Relaxed structures: BeMg2O3

In BeMg2O3, every Mg atom was replaced by Ca or Cd. Each began in the structure of BeMg2O3, and the atoms and the lattice relaxed within its symmetry.

BeMg2O3 (Imm2), relaxed in mBEEF (VASP):
{"group": "Imm2", "cell": {"a": 3.041, "b": 9.138, "c": 4.316}, "sites": [["Be", "2a", 0, 0, 0.9916], ["Mg", "4d", 0, 0.338, 0.0047], ["O", "2b", 0, 0.5, 0.7075], ["O", "4d", 0, 0.1505, 0.7837]]}

BeMg2O3 (Imm2), relaxed in r2SCAN+D3(BJ)-ATM (our DFT code):
{"group": "Imm2", "cell": {"a": 3.03, "b": 9.133, "c": 4.31}, "sites": [["Be", "2a", 0, 0, 0.9926], ["Mg", "4d", 0, 0.3381, 0.004], ["O", "2b", 0, 0.5, 0.7065], ["O", "4d", 0, 0.1503, 0.7843]]}

BeCa2O3 (Imm2), unstable to distortion according to a learned potential, relaxed in PBEsol (our DFT code):
{"group": "Imm2", "cell": {"a": 3.539, "b": 11.689, "c": 3.285}, "sites": [["Be", "2a", 0, 0, 0.9747], ["Ca", "4d", 0, 0.35, 0.9621], ["O", "2b", 0, 0.5, 0.5358], ["O", "4d", 0, 0.1494, 0.9205]]}

BeCa2O3 (Imm2), unstable to distortion according to a learned potential, relaxed in mBEEF (VASP):
{"group": "Imm2", "cell": {"a": 3.654, "b": 11.697, "c": 3.304}, "sites": [["Be", "2a", 0, 0, 0.0342], ["Ca", "4d", 0, 0.352, 0.0343], ["O", "2b", 0, 0.5, 0.5112], ["O", "4d", 0, 0.1473, 0.0551]]}

BeCa2O3 (Imm2), unstable to distortion according to a learned potential, relaxed in r2SCAN+D3(BJ)-ATM (our DFT code):
{"group": "Imm2", "cell": {"a": 3.556, "b": 11.687, "c": 3.279}, "sites": [["Be", "2a", 0, 0, 0.0268], ["Ca", "4d", 0, 0.3503, 0.0373], ["O", "2b", 0, 0.5, 0.4722], ["O", "4d", 0, 0.1489, 0.0753]]}

BeCd2O3 (Imm2), relaxed in mBEEF (VASP):
{"group": "Imm2", "cell": {"a": 3.187, "b": 9.902, "c": 4.805}, "sites": [["Be", "2a", 0, 0, 0.989], ["Cd", "4d", 0, 0.3409, 0.9955], ["O", "2b", 0, 0.5, 0.6762], ["O", "4d", 0, 0.138, 0.8098]]}

BeCd2O3 (Imm2), held on the lattice of BeMg2O3, relaxed in r2SCAN (our DFT code):
{"group": "Imm2", "cell": {"a": 3.04, "b": 9.155, "c": 4.321}, "sites": [["Be", "2a", 0, 0, 0.9963], ["Cd", "4d", 0, 0.344, 0.0057], ["O", "2b", 0, 0.5, 0.3448], ["O", "4d", 0, 0.139, 0.1858]]}

BeCd2O3 (Imm2), held on the lattice of BeMg2O3, relaxed in PBEsol (our DFT code):
{"group": "Imm2", "cell": {"a": 3.044, "b": 9.181, "c": 4.325}, "sites": [["Be", "2a", 0, 0, 0.9948], ["Cd", "4d", 0, 0.3438, 0.0061], ["O", "2b", 0, 0.5, 0.3445], ["O", "4d", 0, 0.1391, 0.1863]]}

BeCd2O3 (Imm2), held on the lattice of BeMg2O3, relaxed in mBEEF (VASP):
{"group": "Imm2", "cell": {"a": 3.041, "b": 9.137, "c": 4.316}, "sites": [["Be", "2a", 0, 0, 0.9964], ["Cd", "4d", 0, 0.3439, 0.0055], ["O", "2b", 0, 0.5, 0.3455], ["O", "4d", 0, 0.1386, 0.1856]]}
